Relaxed structures: InGaAl2Sb4

One point defect at a time was put into InGaAl2Sb4: In-on-Ga antisite; In vacancy. The perfect cell has 32 atoms. Its lattice was held, and the atoms relaxed.

A neutral In-on-Ga antisite in InGaAl2Sb4 (P3m1), 32-atom cell, relaxed in PBEsol (VASP):
{"group": "P3m1", "cell": {"a": 8.808, "c": 14.496}, "sites": [["Al", "1a", 0, 0, 0.2452], ["Al", "1b", "1/3", "2/3", 0.9988], ["Al", "3d", 0.0012, 0.5006, 0.2449], ["Al", "3d", 0.3348, 0.1674, 0.0017], ["Ga", "3d", 0.5004, 0.0007, 0.7557], ["In", "1a", 0, 0, 0.7536], ["In", "1b", "1/3", "2/3", 0.4999], ["In", "3d", 0.3375, 0.1687, 0.4966], ["Sb", "1a", 0, 0, 0.0599], ["Sb", "1a", 0, 0, 0.562], ["Sb", "1b", "1/3", "2/3", 0.3059], ["Sb", "1b", "1/3", "2/3", 0.8139], ["Sb", "3d", 0.0016, 0.5008, 0.0606], ["Sb", "3d", 0.3346, 0.1673, 0.303], ["Sb", "3d", 0.3449, 0.1725, 0.8176], ["Sb", "3d", 0.5002, 0.0003, 0.5731]]}

A neutral In vacancy in InGaAl2Sb4 (P3m1), 32-atom cell, relaxed in PBEsol (VASP):
{"group": "P3m1", "cell": {"a": 8.808, "c": 14.496}, "sites": [["Al", "1a", 0, 0, 0.001], ["Al", "1c", "2/3", "1/3", 0.2492], ["Al", "3d", 0.0008, 0.5004, 0.9982], ["Al", "3d", 0.1612, 0.3224, 0.2501], ["Ga", "1c", "2/3", "1/3", 0.7533], ["Ga", "3d", 0.1645, 0.3289, 0.7456], ["In", "3d", 0.0161, 0.508, 0.5054], ["Sb", "1a", 0, 0, 0.3265], ["Sb", "1a", 0, 0, 0.8155], ["Sb", "1c", "2/3", "1/3", 0.0608], ["Sb", "1c", "2/3", "1/3", 0.5699], ["Sb", "3d", 0.0025, 0.5013, 0.3075], ["Sb", "3d", 0.0033, 0.5016, 0.8103], ["Sb", "3d", 0.1355, 0.271, 0.5624], ["Sb", "3d", 0.1664, 0.3328, 0.0619]]}
